Orthorhombic Ta2CoIrGe2 from first principles

Ta2CoIrGe2 was derived from TaCoGe (F-43m) by rearranging the Ge and Ta atoms into a pattern of space group P-43m, then replacing 50% of the Co by Ir in an ordered pattern.

How was it computed?
We optimised the atoms and lattice with plane-wave r2SCAN in VASP, keeping the symmetry. We then ran the hybrid HSE06 (VASP) on the result. For comparison we relaxed it with PBEsol (VASP) and the machine-learned potential MACE-MPA-0.

Computing times, on virtual CPUs of a shared Intel Xeon server
Method | k-points | One run
r2SCAN (VASP) | 6×6×6 | not given
r2SCAN (GPAW) | 6×6×6 | 5 min on 8 CPUs
PBEsol (VASP) | 6×6×6 | not given
HSE06 (VASP) | 6×6×6 | not given
MACE-MPA-0 | n/a | under 1 s on 1 CPU
One run is the wall time to compute the 12-atom cell from scratch, at fixed geometry with those k-points, plus any analysis of its bands, orbitals and charges, which differs between methods. HSE06 (VASP) takes its exact exchange from every second k-point along each axis.

The properties listed below are for a state with no moment on Co. HSE06 tends to make a metal's bands too wide and its moments too large, so a GGA is often nearer to measurement. The density of states is a broadened average over interpolated bands, and can be 20% or more from the value at the Fermi level itself. A review of the runs doubts the density of states, as the average over energy may be far from the value at the Fermi level itself, and can even change the other way.

Where are the atoms?
data_Ta2CoIrGe2
_symmetry_space_group_name_H-M 'Cmm2'
_symmetry_Int_Tables_number 35
_cell_length_a 8.333
_cell_length_b 8.398
_cell_length_c 5.965
_cell_angle_alpha 90
_cell_angle_beta 90
_cell_angle_gamma 90
loop_
_atom_site_label
_atom_site_fract_x
_atom_site_fract_y
_atom_site_fract_z
Co1 0 0.2661 0.2395
Ir1 0.2534 0 0.7581
Ge1 0.25 0.25 0.4879
Ge2 0 0 0.027
Ta1 0 0.5 0.0039
Ta2 0.25 0.25 0.0123
Ta3 0 0.5 0.4882
Ge3 0 0 0.4854

What is known of its stability?
At 0 K, MACE-MPA-0 finds no imaginary vibration at the zone centre. Its r2SCAN energy of mixing from TaCoGe and TaIrGe in the P-43m structure is +18 meV/atom.

What does the calculation predict?
Property | r2SCAN | HSE06 | PBEsol | MACE-MPA-0
Formation energy (eV/atom) | −0.216 | n/a | −0.214 | −0.216
Volume per atom (Å³) | 17.39 | n/a | 17.16 | 17.48
Bulk modulus (GPa) | n/a | n/a | n/a | 153
Density of states within 0.4 eV of E_F (states/eV per atom) | 0.40 | 0.28 | 0.50 | n/a

It has no band gap in r2SCAN. It has none in HSE06 either.